Computed properties of LaAl3O6 (R3)

LaAl3O6 was built from InAl3O6 (R3; itself made from Al2O3 by substitution) by replacing In by La.

We optimised the atoms and lattice with plane-wave PBE in our DFT code, keeping the symmetry. We then ran G0W0@PBE (VASP) and the hybrid HSE06@PBE (GPAW) on the result. For comparison we relaxed it with the machine-learned potential MACE-MPA-0.

Computing times, on virtual CPUs of a shared Intel Xeon (Granite Rapids) server
Method | k-points | One run
PBE (our DFT code) | 6×6×6 | 48 s on 1 CPU
HSE06@PBE (GPAW) | 4×4×4 | not given
G0W0@PBE (VASP) | 3×3×3 | not given
MACE-MPA-0 | n/a | under 1 s on 1 CPU
One run is the wall time to compute the 10-atom cell from scratch, at fixed geometry with those k-points, plus any analysis of its bands, orbitals and charges, which differs between methods.

The G0W0@PBE gap is rough, as its k-mesh is coarse.

The crystal is trigonal, R3 (No. 146, hexagonal axes), with a = 5.146 Å, c = 13.515 Å. Its sites are O 9b (0.5655, 0.0187, 0.0851), 9b (0.3374, 0.0263, 0.2620); Al 3a (0, 0, 0.6522), 3a (0, 0, 0.8559), 3a (0, 0, 0.3447); La 3a (0, 0, 0.1058). La has 3 O at 2.30 Å; Al has 6 O at 1.88 to 2.01 Å.

At 0 K, PBE finds no imaginary vibration at the zone centre.

Property | Method and value
Band gap (eV) | PBE gives 4.58, G0W0@PBE gives 6.57, HSE06@PBE gives 6.33
Formation energy (eV/atom) | PBE gives −2.987, MACE-MPA-0 gives −3.168
Volume per atom (Å³) | PBE gives 10.33, MACE-MPA-0 gives 10.31
Bulk modulus (GPa) | PBE gives 180, MACE-MPA-0 gives 188
Harmonic-mean electron mass (m_e) | PBE gives 0.398
Shear modulus (GPa) | PBE gives 96, MACE-MPA-0 gives 95
Debye temperature from elasticity (K) | PBE gives 663, MACE-MPA-0 gives 660

In PBE the gap is nearly direct; the valence edge is mainly O p; the conduction edge is mainly O s, Al s and La s.